Relaxed structures: Ag9Li

In Ag9Li, every Ag atom was replaced by Zn or Cd. Each began in the structure of Ag9Li, and the atoms and the lattice relaxed within its symmetry.

Ag9Li (P4/mmm), relaxed in SOGGA (VASP):
{"group": "P4/mmm", "cell": {"a": 2.828, "c": 20.211}, "sites": [["Ag", "1d", 0.5, 0.5, 0.5], ["Ag", "2g", 0, 0, 0.1962], ["Ag", "2g", 0, 0, 0.3986], ["Ag", "2h", 0.5, 0.5, 0.0948], ["Ag", "2h", 0.5, 0.5, 0.2973], ["Li", "1a", 0, 0, 0]]}

Ag9Li (P4/mmm), relaxed in r2SCAN+SOC (our DFT code):
{"group": "P4/mmm", "cell": {"a": 2.875, "c": 20.565}, "sites": [["Ag", "1d", 0.5, 0.5, 0.5], ["Ag", "2g", 0, 0, 0.1958], ["Ag", "2g", 0, 0, 0.3985], ["Ag", "2h", 0.5, 0.5, 0.094], ["Ag", "2h", 0.5, 0.5, 0.2969], ["Li", "1a", 0, 0, 0]]}

Zn9Li (P4/mmm), relaxed in PBEsol (our DFT code):
{"group": "P4/mmm", "cell": {"a": 2.723, "c": 19.146}, "sites": [["Li", "1a", 0, 0, 0], ["Zn", "1d", 0.5, 0.5, 0.5], ["Zn", "2g", 0, 0, 0.2028], ["Zn", "2g", 0, 0, 0.4009], ["Zn", "2h", 0.5, 0.5, 0.1032], ["Zn", "2h", 0.5, 0.5, 0.3014]]}

Zn9Li (P4/mmm), relaxed in SOGGA (VASP):
{"group": "P4/mmm", "cell": {"a": 2.716, "c": 19.034}, "sites": [["Li", "1a", 0, 0, 0], ["Zn", "1d", 0.5, 0.5, 0.5], ["Zn", "2g", 0, 0, 0.2028], ["Zn", "2g", 0, 0, 0.401], ["Zn", "2h", 0.5, 0.5, 0.1034], ["Zn", "2h", 0.5, 0.5, 0.3015]]}

Zn9Li (P4/mmm), relaxed in HSE06 (our DFT code):
{"group": "P4/mmm", "cell": {"a": 2.767, "c": 19.876}, "sites": [["Li", "1a", 0, 0, 0], ["Zn", "1d", 0.5, 0.5, 0.5], ["Zn", "2g", 0, 0, 0.2011], ["Zn", "2g", 0, 0, 0.3996], ["Zn", "2h", 0.5, 0.5, 0.1007], ["Zn", "2h", 0.5, 0.5, 0.2998]]}

Cd9Li (P4/mmm), relaxed in PBEsol (our DFT code) (doubtful: two programs disagree under PBEsol):
{"group": "P4/mmm", "cell": {"a": 3.127, "c": 20.666}, "sites": [["Cd", "1d", 0.5, 0.5, 0.5], ["Cd", "2g", 0, 0, 0.1888], ["Cd", "2g", 0, 0, 0.3959], ["Cd", "2h", 0.5, 0.5, 0.0866], ["Cd", "2h", 0.5, 0.5, 0.2915], ["Li", "1a", 0, 0, 0]]}

Cd9Li (P4/mmm), relaxed in SOGGA (VASP):
{"group": "P4/mmm", "cell": {"a": 3.115, "c": 20.543}, "sites": [["Cd", "1d", 0.5, 0.5, 0.5], ["Cd", "2g", 0, 0, 0.1883], ["Cd", "2g", 0, 0, 0.3957], ["Cd", "2h", 0.5, 0.5, 0.0862], ["Cd", "2h", 0.5, 0.5, 0.2913], ["Li", "1a", 0, 0, 0]]}

Cd9Li (P4/mmm), relaxed in r2SCAN+SOC (our DFT code):
{"group": "P4/mmm", "cell": {"a": 3.161, "c": 20.902}, "sites": [["Cd", "1d", 0.5, 0.5, 0.5], ["Cd", "2g", 0, 0, 0.1891], ["Cd", "2g", 0, 0, 0.3959], ["Cd", "2h", 0.5, 0.5, 0.0872], ["Cd", "2h", 0.5, 0.5, 0.2916], ["Li", "1a", 0, 0, 0]]}

Cd9Li (P4/mmm), held on the lattice of Ag9Li, relaxed in r2SCAN (our DFT code):
{"group": "P4/mmm", "cell": {"a": 2.877, "c": 20.565}, "sites": [["Cd", "1d", 0.5, 0.5, 0.5], ["Cd", "2g", 0, 0, 0.1865], ["Cd", "2g", 0, 0, 0.3952], ["Cd", "2h", 0.5, 0.5, 0.0823], ["Cd", "2h", 0.5, 0.5, 0.2907], ["Li", "1a", 0, 0, 0]]}

Cd9Li (P4/mmm), held on the lattice of Ag9Li, relaxed in PBEsol (our DFT code):
{"group": "P4/mmm", "cell": {"a": 2.843, "c": 20.302}, "sites": [["Cd", "1d", 0.5, 0.5, 0.5], ["Cd", "2g", 0, 0, 0.186], ["Cd", "2g", 0, 0, 0.3951], ["Cd", "2h", 0.5, 0.5, 0.0817], ["Cd", "2h", 0.5, 0.5, 0.2904], ["Li", "1a", 0, 0, 0]]}

Cd9Li (P4/mmm), held on the lattice of Ag9Li, relaxed in SOGGA (VASP):
{"group": "P4/mmm", "cell": {"a": 2.827, "c": 20.213}, "sites": [["Cd", "1d", 0.5, 0.5, 0.5], ["Cd", "2g", 0, 0, 0.1857], ["Cd", "2g", 0, 0, 0.3949], ["Cd", "2h", 0.5, 0.5, 0.0812], ["Cd", "2h", 0.5, 0.5, 0.2901], ["Li", "1a", 0, 0, 0]]}

Cd9Li (P4/mmm), held on the lattice of Ag9Li, relaxed in HSE06 (our DFT code) (doubtful: it relaxed to a cell whose proportions differ from the given one's by over 8%):
{"group": "P4/mmm", "cell": {"a": 2.976, "c": 19.671}, "sites": [["Cd", "1d", 0.5, 0.5, 0.5], ["Cd", "2g", 0, 0, 0.181], ["Cd", "2g", 0, 0, 0.393], ["Cd", "2h", 0.5, 0.5, 0.0777], ["Cd", "2h", 0.5, 0.5, 0.2864], ["Li", "1a", 0, 0, 0]]}
